Relaxed structures: SnZnO2

Films of SnZnO2 with (010) faces were cut to different thicknesses. Each has the bulk's composition, and bare surfaces. Indices refer to the conventional cell of the ordered crystal (Pm). The in-plane lattice was held at the bulk's, and all atoms relaxed.

SnZnO2 (Pm), relaxed in r2SCAN:
{"group": "Pm", "cell": {"a": 4.722, "b": 3.309, "c": 7.641, "beta": 92.64}, "sites": [["O", "1a", 0.0857, 0, 0.0567], ["O", "1a", 0.6263, 0, 0.6027], ["O", "1b", 0.1184, 0.5, 0.3756], ["O", "1b", 0.1401, 0.5, 0.7734], ["Sn", "1a", 0.8515, 0, 0.3105], ["Sn", "1b", 0.3611, 0.5, 0.022], ["Zn", "1a", 0.9162, 0, 0.7847], ["Zn", "1b", 0.4007, 0.5, 0.5744]]}

SnZnO2 (Pm), relaxed in PBEsol:
{"group": "Pm", "cell": {"a": 4.742, "b": 3.338, "c": 7.521, "beta": 94.57}, "sites": [["O", "1a", 0.057, 0, 0.0514], ["O", "1a", 0.6313, 0, 0.5991], ["O", "1b", 0.1291, 0.5, 0.3621], ["O", "1b", 0.1562, 0.5, 0.7738], ["Sn", "1a", 0.8427, 0, 0.3095], ["Sn", "1b", 0.3435, 0.5, 0.0477], ["Zn", "1a", 0.9334, 0, 0.7804], ["Zn", "1b", 0.4067, 0.5, 0.576]]}

SnZnO2 (Pm), relaxed in r2SCAN+rVV10:
{"group": "Pm", "cell": {"a": 4.609, "b": 3.29, "c": 7.614, "beta": 91.49}, "sites": [["O", "1a", 0.099, 0, 0.0595], ["O", "1a", 0.632, 0, 0.5964], ["O", "1b", 0.1109, 0.5, 0.377], ["O", "1b", 0.1368, 0.5, 0.7749], ["Sn", "1a", 0.8423, 0, 0.312], ["Sn", "1b", 0.3769, 0.5, 0.0166], ["Zn", "1a", 0.906, 0, 0.7916], ["Zn", "1b", 0.3962, 0.5, 0.572]]}

The (010) surface of SnZnO2 (Pm), 5.1 Å film, relaxed in r2SCAN:
12
Lattice="7.639 0.1549 0 -0.3114 4.7112 0 0 0 16.4082" pbc="T T F"
Sn 5.147 0.841 6.437
O 3.081 1.496 6.697
O 7.067 4.794 6.675
Zn 1.542 0.462 6.784
Zn 3.109 2.798 8.204
Sn 6.924 3.427 8.204
O 1.429 3.723 8.204
O 4.611 4.333 8.204
Zn 1.542 0.462 9.624
O 3.081 1.496 9.711
O 7.067 4.794 9.733
Sn 5.147 0.841 9.972

The (010) surface of SnZnO2 (Pm), 5.1 Å film, relaxed in PBEsol:
12
Lattice="7.5182 0.0161 0 -0.3924 4.7268 0 0 0 16.4082" pbc="T T F"
Sn 5.122 0.847 6.477
O 3.024 1.459 6.686
O 6.846 4.628 6.65
Zn 1.52 0.402 6.794
Zn 2.997 2.748 8.204
Sn 6.654 3.285 8.204
O 1.298 3.661 8.204
O 4.471 4.256 8.204
Zn 1.52 0.402 9.614
O 3.024 1.459 9.722
O 6.846 4.628 9.758
Sn 5.122 0.847 9.931

The (010) surface of SnZnO2 (Pm), 8.5 Å film, relaxed in r2SCAN:
20
Lattice="7.639 0.1549 0 -0.3114 4.7112 0 0 0 19.8164" pbc="T T F"
Sn 4.907 0.365 6.347
O 7.322 0.336 6.812
O 3.176 1.56 6.782
Zn 1.5 0.706 6.905
Sn 7.088 3.395 8.065
O 1.501 3.916 8.219
Zn 3.131 2.817 8.305
O 4.561 4.235 8.264
Zn 1.713 0.222 9.908
Sn 5.319 0.864 9.908
O 2.945 1.69 9.908
O 6.996 4.509 9.908
Zn 3.131 2.817 11.512
O 1.501 3.916 11.598
O 4.561 4.235 11.552
Sn 7.088 3.395 11.752
Zn 1.5 0.706 12.911
O 7.322 0.336 13.005
O 3.176 1.56 13.034
Sn 4.907 0.365 13.469

The (010) surface of SnZnO2 (Pm), 8.5 Å film, relaxed in PBEsol:
20
Lattice="7.5182 0.0161 0 -0.3924 4.7268 0 0 0 19.8164" pbc="T T F"
Sn 4.954 0.487 6.348
O 7.235 0.189 6.817
O 3.119 1.542 6.78
Zn 1.531 0.602 6.938
Sn 6.742 3.246 8.054
O 1.351 3.789 8.233
O 4.43 4.198 8.225
Zn 3.018 2.771 8.297
Zn 1.665 0.112 9.908
Sn 5.19 0.813 9.908
O 2.915 1.591 9.908
O 6.767 4.351 9.908
Zn 3.018 2.771 11.52
O 1.351 3.789 11.583
O 4.43 4.198 11.592
Sn 6.742 3.246 11.763
Zn 1.531 0.602 12.878
O 7.235 0.189 12.999
O 3.119 1.542 13.036
Sn 4.954 0.487 13.468

The (010) surface of SnZnO2 (Pm), 11.9 Å film, relaxed in r2SCAN:
28
Lattice="7.639 0.1549 0 -0.3114 4.7112 0 0 0 23.2245" pbc="T T F"
Sn 4.882 0.388 6.395
O 3.16 1.586 6.847
O 7.309 0.353 6.854
Zn 1.483 0.736 6.959
Sn 7.095 3.404 8.088
O 1.488 3.959 8.286
O 4.55 4.228 8.297
Zn 3.106 2.84 8.378
Zn 1.673 0.305 9.968
Sn 5.279 0.821 9.958
O 2.949 1.725 9.989
O 6.975 4.482 9.964
Zn 3.128 2.834 11.612
Sn 7.24 3.157 11.612
O 1.502 3.968 11.612
O 4.553 4.229 11.612
O 2.949 1.725 13.236
Zn 1.673 0.305 13.257
Sn 5.279 0.821 13.267
O 6.975 4.482 13.261
Zn 3.106 2.84 14.847
O 1.488 3.959 14.938
O 4.55 4.228 14.927
Sn 7.095 3.404 15.137
Zn 1.483 0.736 16.266
O 7.309 0.353 16.371
O 3.16 1.586 16.378
Sn 4.882 0.388 16.83

The (010) surface of SnZnO2 (Pm), 11.9 Å film, relaxed in PBEsol:
28
Lattice="7.5182 0.0161 0 -0.3924 4.7268 0 0 0 23.2245" pbc="T T F"
Sn 4.94 0.502 6.376
O 7.235 0.2 6.827
O 3.118 1.567 6.83
Zn 1.527 0.63 6.968
Sn 6.76 3.267 8.075
O 4.436 4.195 8.239
O 1.352 3.838 8.283
Zn 3.007 2.797 8.353
Sn 5.161 0.767 9.947
O 6.765 4.403 9.931
Zn 1.642 0.202 9.951
O 2.897 1.647 9.973
Zn 2.98 2.751 11.612
Sn 6.877 3.071 11.612
O 1.373 3.89 11.612
O 4.451 4.115 11.612
Zn 1.642 0.202 13.274
Sn 5.161 0.767 13.278
O 2.897 1.647 13.252
O 6.765 4.403 13.294
Zn 3.007 2.797 14.872
O 1.352 3.838 14.942
O 4.436 4.195 14.985
Sn 6.76 3.267 15.15
Zn 1.527 0.63 16.257
O 7.235 0.2 16.398
O 3.118 1.567 16.395
Sn 4.94 0.502 16.849

The (010) surface of SnZnO2 (Pm), 15.3 Å film, relaxed in r2SCAN:
36
Lattice="7.639 0.1549 0 -0.3114 4.7112 0 0 0 26.6327" pbc="T T F"
Sn 4.87 0.406 6.446
O 7.302 0.367 6.9
O 3.151 1.604 6.903
Zn 1.475 0.753 7.011
Sn 7.088 3.419 8.13
O 1.48 3.977 8.34
O 4.542 4.24 8.345
Zn 3.098 2.856 8.437
Zn 1.664 0.323 10.021
Sn 5.268 0.83 10.009
O 2.932 1.748 10.05
O 6.966 4.49 10.011
Sn 7.262 3.144 11.626
O 4.54 4.218 11.645
Zn 3.107 2.842 11.684
O 1.494 4.005 11.677
Zn 1.643 0.367 13.316
Sn 5.258 0.762 13.316
O 2.96 1.748 13.316
O 6.954 4.419 13.316
Zn 3.107 2.842 14.949
Sn 7.262 3.144 15.007
O 1.494 4.005 14.956
O 4.54 4.218 14.988
Zn 1.664 0.323 16.612
Sn 5.268 0.83 16.624
O 2.932 1.748 16.583
O 6.966 4.49 16.622
Zn 3.098 2.856 18.196
O 1.48 3.977 18.293
O 4.542 4.24 18.288
Sn 7.088 3.419 18.502
Zn 1.475 0.753 19.621
O 7.302 0.367 19.732
O 3.151 1.604 19.73
Sn 4.87 0.406 20.187

The (010) surface of SnZnO2 (Pm), 15.3 Å film, relaxed in PBEsol:
36
Lattice="7.5182 0.0161 0 -0.3924 4.7268 0 0 0 26.6327" pbc="T T F"
Sn 4.943 0.518 6.41
O 7.237 0.211 6.857
O 3.12 1.58 6.872
Zn 1.529 0.642 7.005
Sn 6.761 3.279 8.104
O 1.354 3.852 8.321
O 4.439 4.204 8.27
Zn 3.008 2.809 8.395
Zn 1.644 0.216 9.988
Sn 5.157 0.783 9.975
O 2.891 1.667 10.021
O 6.765 4.416 9.959
Sn 6.883 3.081 11.627
O 4.453 4.109 11.627
Zn 2.966 2.767 11.666
O 1.368 3.922 11.66
Zn 1.616 0.269 13.316
Sn 5.136 0.709 13.316
O 2.884 1.685 13.316
O 6.757 4.428 13.316
Zn 2.966 2.767 14.966
Sn 6.883 3.081 15.006
O 1.368 3.922 14.972
O 4.453 4.109 15.005
Zn 1.644 0.216 16.645
O 2.891 1.667 16.612
Sn 5.157 0.783 16.658
O 6.765 4.416 16.673
Zn 3.008 2.809 18.238
O 1.354 3.852 18.311
O 4.439 4.204 18.363
Sn 6.761 3.279 18.528
Zn 1.529 0.642 19.628
O 7.237 0.211 19.775
O 3.12 1.58 19.761
Sn 4.943 0.518 20.223

The (010) surface of SnZnO2 (Pm), 15.3 Å film, relaxed in r2SCAN+rVV10:
36
Lattice="7.6124 0.2333 0 -0.2596 4.5963 0 0 0 26.6327" pbc="T T F"
Sn 4.845 0.38 6.429
O 7.233 0.398 6.877
O 3.133 1.602 6.887
Zn 1.427 0.786 7.004
Sn 7.136 3.375 8.159
Zn 3.124 2.826 8.435
O 1.516 3.943 8.355
O 4.598 4.169 8.359
Zn 1.625 0.377 10.042
Sn 5.248 0.898 10.006
O 6.987 4.437 10.028
O 2.976 1.731 10.058
Sn 7.308 3.097 11.633
O 4.579 4.194 11.649
Zn 3.157 2.832 11.689
O 1.529 3.941 11.688
Zn 1.6 0.421 13.316
Sn 5.241 0.844 13.316
O 3.013 1.724 13.316
O 6.971 4.354 13.316
Zn 3.157 2.832 14.944
O 1.529 3.941 14.945
Sn 7.308 3.097 14.999
O 4.579 4.194 14.983
Zn 1.625 0.377 16.591
Sn 5.248 0.898 16.626
O 2.976 1.731 16.574
O 6.987 4.437 16.605
Zn 3.124 2.826 18.197
O 1.516 3.943 18.278
O 4.598 4.169 18.273
Sn 7.136 3.375 18.473
Zn 1.427 0.786 19.629
O 3.133 1.602 19.746
O 7.233 0.398 19.756
Sn 4.845 0.38 20.204
